Relaxed structures: Pb3CdTe4

The Cd and Pb atoms of Pb3CdTe4 were arranged in different patterns on the sites that they share. All patterns used one cell of 16 atoms with 8 of these sites, and the atoms and the lattice relaxed.

Pb3CdTe4 (I4/mmm), unstable to distortion according to a learned potential, relaxed in LDA (CP2K):
{"group": "I4/mmm", "cell": {"a": 6.274, "c": 24.968}, "sites": [["Cd", "4e", 0, 0, 0.3782], ["Pb", "4c", 0, 0.5, 0], ["Pb", "4d", 0, 0.5, 0.25], ["Pb", "4e", 0, 0, 0.127], ["Te", "2a", 0, 0, 0], ["Te", "2b", 0, 0, 0.5], ["Te", "4e", 0, 0, 0.2582], ["Te", "8g", 0, 0.5, 0.1247]]}

Pb3CdTe4 (P4/mmm), relaxed in LDA (CP2K):
{"group": "P4/mmm", "cell": {"a": 4.439, "c": 12.479}, "sites": [["Cd", "1c", 0.5, 0.5, 0], ["Pb", "1d", 0.5, 0.5, 0.5], ["Pb", "2g", 0, 0, 0.2469], ["Te", "1a", 0, 0, 0], ["Te", "1b", 0, 0, 0.5], ["Te", "2h", 0.5, 0.5, 0.2412]]}
